Relaxed structures: AgCuZnSiSe4

In AgCuZnSiSe4, a fraction x of the Se atoms was replaced by Te. Every composition used one cell of 8 atoms with 4 of these sites, and the atoms and the lattice relaxed.

AgCuZnSiSe4 (I-4), relaxed in HSE06 (our DFT code):
{"group": "I-4", "cell": {"a": 5.722, "c": 11.24}, "sites": [["Ag", "2a", 0, 0, 0], ["Cu", "2d", 0, 0.5, 0.75], ["Se", "8g", 0.2242, 0.7473, 0.3636], ["Si", "2c", 0, 0.5, 0.25], ["Zn", "2b", 0, 0, 0.5]]}

AgCuZnSiSe4 (I-4), relaxed in r2SCAN+D4 (our DFT code):
{"group": "I-4", "cell": {"a": 5.649, "c": 11.202}, "sites": [["Ag", "2a", 0, 0, 0], ["Cu", "2d", 0, 0.5, 0.75], ["Se", "8g", 0.2277, 0.7512, 0.3637], ["Si", "2c", 0, 0.5, 0.25], ["Zn", "2b", 0, 0, 0.5]]}

AgCuZnSiSe4 (I-4), relaxed in HISS (our DFT code):
{"group": "I-4", "cell": {"a": 5.706, "c": 11.161}, "sites": [["Ag", "2a", 0, 0, 0], ["Cu", "2d", 0, 0.5, 0.75], ["Se", "8g", 0.2221, 0.747, 0.3637], ["Si", "2c", 0, 0.5, 0.25], ["Zn", "2b", 0, 0, 0.5]]}

AgCuZnSiSe4 (I-4), relaxed in LDA (CP2K):
{"group": "I-4", "cell": {"a": 5.582, "c": 11.118}, "sites": [["Ag", "2a", 0, 0, 0], ["Cu", "2d", 0, 0.5, 0.75], ["Se", "8g", 0.2325, 0.7526, 0.3648], ["Si", "2c", 0, 0.5, 0.25], ["Zn", "2b", 0, 0, 0.5]]}

AgCuZnSiTeSe3 (P1), relaxed in PBEsol (our DFT code):
8
Lattice="-2.8273 2.8975 5.7318 2.8342 -2.8124 5.6921 2.8607 2.8456 -5.6887" pbc="T T T"
Te 4.226 1.454 -1.479
Se 1.426 1.585 1.542
Cu 2.884 0.09 2.793
Si -0.047 2.845 2.838
Se -1.348 1.428 4.124
Zn -0.062 0.124 5.756
Ag -2.706 2.806 5.823
Se 1.406 1.4 7.25

AgCuZnSiTeSe3 (P1), relaxed in r2SCAN (our DFT code):
8
Lattice="-2.8631 2.9419 5.7622 2.8565 -2.8422 5.7088 2.8911 2.8702 -5.7121" pbc="T T T"
Te 4.246 1.455 -1.489
Se 1.421 1.642 1.557
Cu 2.894 0.091 2.809
Si -0.055 2.886 2.849
Se -1.339 1.458 4.129
Zn -0.064 0.13 5.775
Ag -2.728 2.841 5.855
Se 1.413 1.399 7.29

AgCuZnSiTeSe3 (P1), relaxed in r2SCAN+D4 (our DFT code):
8
Lattice="-2.8501 2.929 5.742 2.8392 -2.8262 5.6848 2.88 2.8562 -5.6903" pbc="T T T"
Te 4.229 1.448 -1.478
Se 1.415 1.638 1.549
Cu 2.872 0.09 2.791
Si -0.057 2.876 2.841
Se -1.337 1.446 4.11
Zn -0.066 0.134 5.753
Ag -2.703 2.822 5.839
Se 1.399 1.403 7.26

AgCuZnSiTeSe3 (P1), relaxed in LDA (CP2K):
8
Lattice="-2.8114 2.8795 5.6877 2.8191 -2.7967 5.6499 2.8455 2.8306 -5.646" pbc="T T T"
Te 4.201 1.447 -1.464
Se 1.422 1.575 1.527
Cu 2.874 0.093 2.767
Si -0.05 2.827 2.814
Se -1.343 1.417 4.096
Zn -0.065 0.126 5.713
Ag -2.682 2.782 5.788
Se 1.395 1.394 7.19

AgCuZnSiTe2Se2 (P1), relaxed in PBEsol (our DFT code):
8
Lattice="-2.8604 2.9466 5.82 2.9498 -2.8785 5.8308 2.8601 2.8781 -5.7855" pbc="T T T"
Te 4.267 1.444 -1.472
Ag 0.19 0.025 -0.003
Zn 2.755 2.927 0.042
Se 1.479 1.551 1.623
Cu 2.92 0.118 2.934
Si 0.011 2.806 2.931
Se -1.355 1.435 4.225
Te 1.487 1.444 7.355

AgCuZnSiTe2Se2 (P1), relaxed in r2SCAN (our DFT code):
8
Lattice="-2.8892 2.9886 5.8614 2.9773 -2.9007 5.8617 2.8877 2.8993 -5.8171" pbc="T T T"
Te 4.281 1.444 -1.48
Ag 0.206 0.026 -0.002
Zn 2.786 2.961 0.046
Se 1.48 1.606 1.651
Cu 2.939 0.109 2.95
Si 0.007 2.844 2.955
Se -1.345 1.461 4.237
Te 1.506 1.454 7.406

AgCuZnSiTe2Se2 (P1), relaxed in r2SCAN+D4 (our DFT code):
8
Lattice="-2.8752 2.9767 5.839 2.9625 -2.885 5.837 2.8739 2.8838 -5.7929" pbc="T T T"
Te 4.26 1.436 -1.47
Ag 0.216 0.029 -0.002
Zn 2.77 2.949 0.046
Se 1.476 1.599 1.646
Cu 2.923 0.106 2.938
Si 0.004 2.832 2.944
Se -1.344 1.451 4.22
Te 1.497 1.455 7.373

AgCuZnSiTe2Se2 (P1), relaxed in HISS (our DFT code):
8
Lattice="-2.8983 2.9999 5.8114 3.0009 -2.9158 5.8207 2.897 2.9145 -5.7696" pbc="T T T"
Te 4.277 1.433 -1.475
Ag 0.18 0.024 -0.003
Zn 2.807 2.972 0.048
Se 1.465 1.634 1.633
Cu 2.968 0.121 2.932
Si 0.018 2.857 2.93
Se -1.309 1.492 4.209
Te 1.542 1.419 7.36

AgCuZnSiTe2Se2 (P1), relaxed in LDA (CP2K):
8
Lattice="-2.8478 2.9323 5.7785 2.9359 -2.865 5.7891 2.848 2.8651 -5.7446" pbc="T T T"
Te 4.245 1.438 -1.459
Ag 0.204 0.024 -0.001
Zn 2.74 2.911 0.04
Se 1.474 1.545 1.607
Cu 2.905 0.131 2.913
Si 0.008 2.789 2.91
Se -1.351 1.423 4.199
Te 1.476 1.436 7.299

AgCuZnSiTe3Se (P1), relaxed in PBEsol (our DFT code):
8
Lattice="-2.9058 2.9519 5.9044 2.9802 -2.9629 5.9477 2.9325 2.9895 -5.9101" pbc="T T T"
Te 4.387 1.525 -1.555
Te 1.511 4.427 -1.57
Ag 0.075 0.103 0.083
Zn 2.885 2.916 0.063
Se 1.528 1.575 1.613
Cu 2.92 0.064 2.92
Si 0.096 2.897 2.917
Te 1.521 1.402 7.462

AgCuZnSiTe3Se (P1), relaxed in r2SCAN (our DFT code):
8
Lattice="-2.9326 2.9917 5.9433 3.0135 -2.9933 5.9849 2.9569 3.0176 -5.9442" pbc="T T T"
Te 4.402 1.527 -1.569
Ag 0.083 0.108 0.083
Zn 2.912 2.951 0.064
Se 1.534 1.627 1.641
Cu 2.954 0.055 2.948
Si 0.094 2.933 2.934
Te -1.416 1.463 4.358
Te 1.547 1.4 7.514

AgCuZnSiTe3Se (P1), relaxed in r2SCAN+D4 (our DFT code):
8
Lattice="-2.917 2.9776 5.9191 2.9989 -2.9773 5.9603 2.943 3.0032 -5.919" pbc="T T T"
Te 4.382 1.523 -1.561
Ag 0.086 0.112 0.085
Zn 2.898 2.938 0.064
Se 1.531 1.617 1.635
Cu 2.94 0.054 2.932
Si 0.094 2.919 2.924
Te -1.413 1.454 4.341
Te 1.54 1.398 7.48

AgCuZnSiTe3Se (P1), relaxed in LDA (CP2K):
8
Lattice="-2.8942 2.9405 5.8654 2.9692 -2.9504 5.9084 2.9216 2.9777 -5.8705" pbc="T T T"
Te 1.508 4.406 -1.557
Te 4.368 1.518 -1.541
Ag 0.084 0.108 0.091
Zn 2.876 2.903 0.062
Se 1.527 1.571 1.599
Cu 2.9 0.071 2.895
Si 0.096 2.882 2.896
Te 1.512 1.396 7.411

AgCuZnSiTe4 (I-4), relaxed in HSE06 (our DFT code):
{"group": "I-4", "cell": {"a": 6.128, "c": 12.162}, "sites": [["Ag", "2a", 0, 0, 0], ["Cu", "2d", 0, 0.5, 0.75], ["Si", "2c", 0, 0.5, 0.25], ["Te", "8g", 0.2356, 0.7502, 0.367], ["Zn", "2b", 0, 0, 0.5]]}

AgCuZnSiTe4 (I-4), relaxed in PBEsol (our DFT code):
{"group": "I-4", "cell": {"a": 6.028, "c": 12.079}, "sites": [["Ag", "2a", 0, 0, 0], ["Cu", "2d", 0, 0.5, 0.75], ["Si", "2c", 0, 0.5, 0.25], ["Te", "8g", 0.2427, 0.7551, 0.3681], ["Zn", "2b", 0, 0, 0.5]]}

AgCuZnSiTe4 (I-4), relaxed in r2SCAN (our DFT code):
{"group": "I-4", "cell": {"a": 6.09, "c": 12.169}, "sites": [["Ag", "2a", 0, 0, 0], ["Cu", "2d", 0, 0.5, 0.75], ["Si", "2c", 0, 0.5, 0.25], ["Te", "8g", 0.2389, 0.7538, 0.3674], ["Zn", "2b", 0, 0, 0.5]]}

AgCuZnSiTe4 (I-4), relaxed in r2SCAN+D4 (our DFT code):
{"group": "I-4", "cell": {"a": 6.062, "c": 12.116}, "sites": [["Ag", "2a", 0, 0, 0], ["Cu", "2d", 0, 0.5, 0.75], ["Si", "2c", 0, 0.5, 0.25], ["Te", "8g", 0.2392, 0.7542, 0.3675], ["Zn", "2b", 0, 0, 0.5]]}

AgCuZnSiTe4 (I-4), relaxed in HISS (our DFT code):
{"group": "I-4", "cell": {"a": 6.11, "c": 12.088}, "sites": [["Ag", "2a", 0, 0, 0], ["Cu", "2d", 0, 0.5, 0.75], ["Si", "2c", 0, 0.5, 0.25], ["Te", "8g", 0.2338, 0.75, 0.3671], ["Zn", "2b", 0, 0, 0.5]]}

AgCuZnSiTe4 (I-4), relaxed in LDA (CP2K):
{"group": "I-4", "cell": {"a": 6.011, "c": 12.004}, "sites": [["Ag", "2a", 0, 0, 0], ["Cu", "2d", 0, 0.5, 0.75], ["Si", "2c", 0, 0.5, 0.25], ["Te", "8g", 0.242, 0.7556, 0.3683], ["Zn", "2b", 0, 0, 0.5]]}
